Relaxed structures: In2SeS

In a sheet of In2SeS, one Se atom in 9 was replaced by P, Br or Sb. All runs used one cell of 36 atoms, in which the atoms and the in-plane lattice relaxed.

P substituting for Se in a sheet of In2SeS, 1 in 9, spin-polarized, relaxed in r2SCAN:
36
Lattice="11.9142 0 0 -5.9571 10.318 0 0 0 18.3017" pbc="T T F"
Se 3.992 2.293 6.53
Se 7.922 2.293 6.53
Se 5.957 5.732 6.547
Se -1.996 5.75 6.53
Se 1.996 5.75 6.53
Se -3.961 9.153 6.53
Se 3.961 9.153 6.53
Se 0 9.172 6.553
P 0 2.293 6.87
In 2.01 1.133 7.809
In 5.957 1.147 7.847
In 9.904 1.133 7.809
In 0 4.614 7.809
In 3.965 4.582 7.832
In 7.949 4.582 7.832
In -1.986 8.025 7.847
In 1.986 8.025 7.847
In 5.957 8.033 7.832
In 2.012 1.131 10.627
In 5.957 1.147 10.643
In 9.902 1.131 10.627
In 0 4.617 10.627
In 3.97 4.585 10.631
In 7.945 4.585 10.631
In -1.986 8.025 10.643
In 1.986 8.025 10.643
In 5.957 8.027 10.631
S 0 2.293 11.686
S 5.957 5.732 11.743
S 3.975 2.298 11.762
S 7.939 2.298 11.762
S -1.992 5.733 11.762
S 1.992 5.733 11.762
S -3.974 9.166 11.762
S 0 9.172 11.759
S 3.974 9.166 11.762

P substituting for Se in a sheet of In2SeS, 1 in 9, spin-polarized, relaxed in PBEsol:
36
Lattice="11.8052 0 0 -5.9026 10.2236 0 0 0 18.3017" pbc="T T F"
Se 3.96 2.272 6.53
Se 7.845 2.272 6.53
Se -1.98 5.702 6.53
Se 1.98 5.702 6.53
Se 5.903 5.68 6.539
Se -3.922 9.066 6.53
Se 0 9.088 6.548
Se 3.922 9.066 6.53
P 0 2.272 6.831
In 1.98 1.129 7.81
In 9.825 1.129 7.81
In 3.931 4.541 7.844
In 7.874 4.541 7.844
In 0 4.559 7.81
In 5.903 7.957 7.844
In 5.903 1.133 7.866
In -1.965 7.953 7.866
In 1.965 7.953 7.866
In 2.002 1.116 10.611
In 5.903 1.134 10.638
In 9.804 1.116 10.611
In 3.937 4.545 10.62
In 7.869 4.545 10.62
In 0 4.583 10.611
In 5.903 7.95 10.62
In -1.966 7.953 10.638
In 1.966 7.953 10.638
S 0 2.272 11.669
S 3.939 2.278 11.769
S 7.866 2.278 11.769
S -1.975 5.68 11.769
S 1.975 5.68 11.769
S 5.903 5.68 11.757
S -3.939 9.081 11.769
S 0 9.088 11.778
S 3.939 9.081 11.769

P substituting for Se in a sheet of In2SeS, 1 in 9, spin-polarized, relaxed in r2SCAN+D3(BJ):
36
Lattice="11.857 0 0 -5.9285 10.2685 0 0 0 18.3017" pbc="T T F"
Se 3.974 2.283 6.525
Se 7.883 2.283 6.525
Se -1.988 5.723 6.525
Se 1.988 5.723 6.525
Se 5.929 5.705 6.546
Se -3.942 9.109 6.525
Se 3.942 9.109 6.525
Se 0 9.128 6.551
P 0 2.282 6.88
In 2.006 1.124 7.815
In 9.851 1.124 7.815
In 0 4.598 7.815
In 3.945 4.559 7.835
In 7.912 4.559 7.835
In 5.929 7.995 7.835
In 5.929 1.143 7.851
In -1.978 7.986 7.851
In 1.978 7.986 7.851
In 2.006 1.124 10.623
In 5.929 1.143 10.639
In 9.851 1.124 10.623
In 0 4.598 10.623
In 3.95 4.562 10.626
In 7.907 4.562 10.626
In -1.978 7.985 10.639
In 1.978 7.985 10.639
In 5.929 7.99 10.626
S 0 2.282 11.682
S 5.929 5.705 11.744
S 3.957 2.287 11.766
S 7.9 2.287 11.766
S -1.983 5.706 11.766
S 1.983 5.706 11.766
S -3.955 9.121 11.766
S 0 9.128 11.76
S 3.955 9.121 11.766

Br substituting for Se in a sheet of In2SeS, 1 in 9, spin-polarized, relaxed in r2SCAN:
36
Lattice="11.9317 0 0 -5.9658 10.3331 0 0 0 18.3017" pbc="T T F"
Se 3.967 2.307 6.504
Se 7.965 2.307 6.504
Se -1.993 5.726 6.504
Se 1.993 5.726 6.504
Se 5.966 5.741 6.534
Se -3.992 9.189 6.504
Se 0 9.185 6.5
Se 3.992 9.189 6.504
Br 0 2.296 6.611
In 5.966 1.144 7.808
In 3.978 4.593 7.838
In 7.953 4.593 7.838
In -1.985 8.039 7.808
In 1.985 8.039 7.808
In 5.966 8.036 7.838
In 2.168 1.044 7.925
In 9.763 1.044 7.925
In 0 4.8 7.925
In 5.966 1.145 10.615
In 3.98 4.594 10.64
In 7.952 4.594 10.64
In -1.986 8.038 10.615
In 1.986 8.038 10.615
In 5.966 8.034 10.64
In 2.003 1.14 10.718
In 9.929 1.14 10.718
In 0 4.609 10.718
S 5.966 5.741 11.741
S 0 9.185 11.718
S 0 2.296 11.768
S 3.996 2.305 11.757
S 7.936 2.305 11.757
S -2.006 5.752 11.757
S 2.006 5.752 11.757
S -3.976 9.164 11.757
S 3.976 9.164 11.757

Br substituting for Se in a sheet of In2SeS, 1 in 9, spin-polarized, relaxed in PBEsol:
36
Lattice="11.8152 0 0 -5.9076 10.2323 0 0 0 18.3017" pbc="T T F"
Se 3.927 2.288 6.493
Se 7.888 2.288 6.493
Se -1.976 5.668 6.493
Se 1.976 5.668 6.493
Se 5.908 5.685 6.525
Se -3.956 9.098 6.493
Se 0 9.095 6.487
Se 3.956 9.098 6.493
Br 0 2.274 6.648
In 5.908 1.133 7.813
In 3.94 4.549 7.85
In 7.875 4.549 7.85
In -1.966 7.96 7.813
In 1.966 7.96 7.813
In 5.908 7.956 7.85
In 2.159 1.028 7.94
In 9.657 1.028 7.94
In 0 4.766 7.94
In 5.908 1.135 10.598
In 3.94 4.549 10.628
In 7.875 4.549 10.628
In -1.968 7.959 10.598
In 1.968 7.959 10.598
In 5.908 7.956 10.628
In 1.986 1.127 10.709
In 9.829 1.127 10.709
In 0 4.567 10.709
S 5.908 5.685 11.748
S 0 9.095 11.72
S 0 2.274 11.774
S 3.962 2.283 11.766
S 7.854 2.283 11.766
S -1.989 5.7 11.766
S 1.989 5.7 11.766
S -3.935 9.071 11.766
S 3.935 9.071 11.766

Br substituting for Se in a sheet of In2SeS, 1 in 9, spin-polarized, relaxed in r2SCAN+D3(BJ):
36
Lattice="11.8691 0 0 -5.9346 10.279 0 0 0 18.3017" pbc="T T F"
Se 3.944 2.295 6.502
Se 7.925 2.295 6.502
Se -1.982 5.694 6.502
Se 1.982 5.694 6.502
Se 5.935 5.711 6.531
Se -3.972 9.142 6.502
Se 0 9.137 6.498
Se 3.972 9.142 6.502
Br 0 2.284 6.592
In 5.935 1.138 7.813
In 3.957 4.569 7.843
In 7.912 4.569 7.843
In -1.975 7.997 7.813
In 1.975 7.997 7.813
In 5.935 7.994 7.843
In 2.15 1.043 7.927
In 9.719 1.043 7.927
In 0 4.767 7.927
In 5.935 1.14 10.611
In 3.959 4.57 10.636
In 7.91 4.57 10.636
In -1.976 7.996 10.611
In 1.976 7.996 10.611
In 5.935 7.991 10.636
In 1.991 1.135 10.712
In 9.878 1.135 10.712
In 0 4.583 10.712
S 5.935 5.711 11.747
S 0 9.137 11.723
S 0 2.284 11.776
S 3.976 2.294 11.762
S 7.894 2.294 11.762
S -1.996 5.722 11.762
S 1.996 5.722 11.762
S -3.955 9.116 11.762
S 3.955 9.116 11.762

Sb substituting for Se in a sheet of In2SeS, 1 in 9, relaxed in r2SCAN:
36
Lattice="11.8662 0 0 -5.9331 10.2765 0 0 0 18.3017" pbc="T T F"
Sb 0 2.284 6.055
Se 5.933 5.709 6.541
Se 3.972 2.279 6.551
Se 7.894 2.279 6.551
Se -1.982 5.726 6.551
Se 1.982 5.726 6.551
Se -3.943 9.122 6.551
Se 0 9.135 6.557
Se 3.943 9.122 6.551
In 1.922 1.174 7.831
In 9.944 1.174 7.831
In 0 4.503 7.831
In 5.933 1.13 7.885
In 3.957 4.568 7.852
In 7.909 4.568 7.852
In -1.968 7.999 7.885
In 1.968 7.999 7.885
In 5.933 7.991 7.852
In 1.977 1.142 10.634
In 9.889 1.142 10.634
In 0 4.566 10.634
In 5.933 1.14 10.678
In 3.956 4.567 10.651
In 7.911 4.567 10.651
In -1.976 7.994 10.678
In 1.976 7.994 10.678
In 5.933 7.993 10.651
S 0 2.284 11.768
S 3.95 2.287 11.779
S 7.916 2.287 11.779
S -1.977 5.703 11.779
S 1.977 5.703 11.779
S 5.933 5.709 11.775
S -3.961 9.138 11.779
S 0 9.135 11.806
S 3.961 9.138 11.779

Sb substituting for Se in a sheet of In2SeS, 1 in 9, relaxed in PBEsol:
36
Lattice="11.7396 0 0 -5.8698 10.1668 0 0 0 18.3017" pbc="T T F"
Sb 0 2.259 6.053
Se 3.922 2.252 6.541
Se 7.818 2.252 6.541
Se 5.87 5.648 6.528
Se -1.954 5.66 6.541
Se 1.954 5.66 6.541
Se -3.902 9.033 6.541
Se 0 9.037 6.544
Se 3.902 9.033 6.541
In 5.87 1.12 7.891
In 1.891 1.168 7.852
In 9.849 1.168 7.852
In 0 4.442 7.852
In 3.913 4.519 7.86
In 7.826 4.519 7.86
In -1.948 7.912 7.891
In 1.948 7.912 7.891
In 5.87 7.907 7.86
In 1.955 1.131 10.629
In 9.784 1.131 10.629
In 0 4.517 10.629
In 3.913 4.519 10.636
In 7.826 4.519 10.636
In 5.87 7.907 10.636
In 5.87 1.128 10.663
In -1.955 7.909 10.663
In 1.955 7.909 10.663
S 0 2.259 11.786
S 3.908 2.263 11.788
S 7.831 2.263 11.788
S -1.957 5.642 11.788
S 1.957 5.642 11.788
S 5.87 5.648 11.782
S -3.919 9.04 11.788
S 0 9.037 11.813
S 3.919 9.04 11.788

Sb substituting for Se in a sheet of In2SeS, 1 in 9, relaxed in r2SCAN+D3(BJ):
36
Lattice="11.806 0 0 -5.903 10.2243 0 0 0 18.3017" pbc="T T F"
Sb 0 2.272 6.052
Se 3.952 2.267 6.548
Se 7.854 2.267 6.548
Se -1.971 5.697 6.548
Se 1.971 5.697 6.548
Se 5.903 5.68 6.537
Se -3.923 9.077 6.548
Se 3.923 9.077 6.548
Se 0 9.088 6.553
In 1.91 1.17 7.835
In 9.896 1.17 7.835
In 0 4.477 7.835
In 5.903 1.124 7.889
In 3.937 4.545 7.856
In 7.869 4.545 7.856
In -1.958 7.958 7.889
In 1.958 7.958 7.889
In 5.903 7.95 7.856
In 1.967 1.137 10.63
In 9.839 1.137 10.63
In 0 4.543 10.63
In 3.936 4.544 10.646
In 7.87 4.544 10.646
In 5.903 7.952 10.646
In 5.903 1.134 10.674
In -1.966 7.953 10.674
In 1.966 7.953 10.674
S 0 2.272 11.772
S 3.929 2.275 11.782
S 7.877 2.275 11.782
S -1.967 5.674 11.782
S 1.967 5.674 11.782
S 5.903 5.68 11.779
S -3.941 9.092 11.782
S 0 9.088 11.81
S 3.941 9.092 11.782
